Relaxed structures: SbNbP2Cl2

In SbNbP2Cl2, every P atom was replaced by As or Bi. Each began in the structure of SbNbP2Cl2, and the atoms and the lattice relaxed within its symmetry.

SbNbAs2Cl2 (P3m1), held on the lattice of SbNbP2Cl2, relaxed in PBE+D3(BJ) (VASP):
{"group": "P3m1", "cell": {"a": 3.471, "c": 12.303}, "sites": [["As", "1a", 0, 0, 0.3998], ["As", "1c", "2/3", "1/3", 0.8855], ["Cl", "1a", 0, 0, 0.0785], ["Cl", "1c", "2/3", "1/3", 0.6238], ["Nb", "1a", 0, 0, 0.7582], ["Sb", "1c", "2/3", "1/3", 0.2542]]}
